Monoclinic K3Sc3Se2STe3 from first principles

This crystal was built from KScSeTe (R3m) by replacing 33.3% of the Se by S in an ordered pattern.

r2SCAN: meta-GGA DFT (our DFT code), gave the structure
HSE06: hybrid DFT (VASP), at the r2SCAN geometry
PBEsol: plane-wave DFT (our DFT code), relaxed for itself

Computing times, on virtual CPUs of a shared AMD EPYC server
Method | k-points | One run
r2SCAN (our DFT code) | 4×4×3 | 2 min on 1 CPU
PBEsol (our DFT code) | 4×4×3 | 79 s on 1 CPU
r2SCAN+D3(BJ)-ATM (our DFT code) | 4×4×3 | 70 s on 1 CPU
TM (VASP) | 4×4×3 | not given
HSE06 (VASP) | 2×2×2 | not given
CAM-B3LYP (VASP) | 2×2×2 | not given
One run is the wall time to compute the 12-atom cell from scratch, at fixed geometry with those k-points, plus any analysis of its bands, orbitals and charges, which differs between methods.

Spin-orbit coupling is left out of the properties listed below, though the crystal holds Te. The formation energy's elemental references include the S8 molecule.

data_K3Sc3Se2STe3
_symmetry_space_group_name_H-M 'Cm'
_symmetry_Int_Tables_number 8
_cell_length_a 7.12
_cell_length_b 12.332
_cell_length_c 8.18
_cell_angle_alpha 90
_cell_angle_beta 106.88
_cell_angle_gamma 90
loop_
_atom_site_label
_atom_site_fract_x
_atom_site_fract_y
_atom_site_fract_z
K1 0.9936 0 0.0012
K2 0.0047 0.3368 0.0035
Sc1 0.4955 0 0.4626
Sc2 0.4832 0.3374 0.4617
S1 0.7652 0 0.2961
Se1 0.261 0.1665 0.2833
Te1 0.226 0.3313 0.6812
Te2 0.2292 0 0.6812

Method | Band gap (eV) | Formation energy (eV/atom) | Volume per atom (Å³) | Mean static permittivity
r2SCAN | 1.17 | −1.695 | 28.63 | 14.3
HSE06 | 1.66 | n/a | n/a | n/a
PBEsol | 0.68 | −1.455 | 27.59 | 16.4

In r2SCAN the gap is indirect; the valence edge is mainly Te p; the conduction edge is mainly Sc d. CAM-B3LYP typically makes a semiconductor's gap 2.5 eV too wide. The hybrid CAM-B3LYP in the program VASP disagrees on the band gap, giving 4.33 eV.

At 0 K, r2SCAN finds no imaginary vibration at the zone centre.